Relaxed structures: Sb2Se3

One point defect at a time was put into a sheet of Sb2Se3: Sb vacancy (3-fold site); Sb vacancy (6-fold site). The perfect cell has 30 atoms. Its lattice was held, and the atoms relaxed.

A neutral Sb vacancy (6-fold site) in a sheet of Sb2Se3, 30-atom cell, relaxed in PBE (VASP):
29
Lattice="10.4829 0 0 0 12.1113 0 0 0 18.0508" pbc="T T F"
Se 8.439 7.029 6.137
Se 8.439 11.138 6.137
Se 8.36 3.028 6.217
Sb 9.938 1.092 7.104
Sb 9.938 4.964 7.104
Sb 10.017 9.083 7.247
Se 5.202 0.84 7.306
Se 5.202 5.215 7.306
Se 5.414 9.083 7.314
Sb 6.735 7.017 8.443
Sb 6.735 11.15 8.443
Se 1.888 3.028 8.48
Se 1.726 7.05 8.586
Se 1.726 11.117 8.586
Se 8.98 1.011 9.517
Se 8.98 5.045 9.517
Se 8.881 9.083 9.545
Sb 3.845 1.073 9.628
Sb 3.845 4.983 9.628
Sb 3.548 9.083 9.761
Sb 0.488 3.028 10.716
Se 5.199 3.028 10.802
Sb 0.362 6.973 10.817
Sb 0.362 11.194 10.817
Se 5.145 6.998 10.881
Se 5.145 11.169 10.881
Se 1.997 1.028 11.857
Se 1.997 5.027 11.857
Se 1.966 9.083 11.939
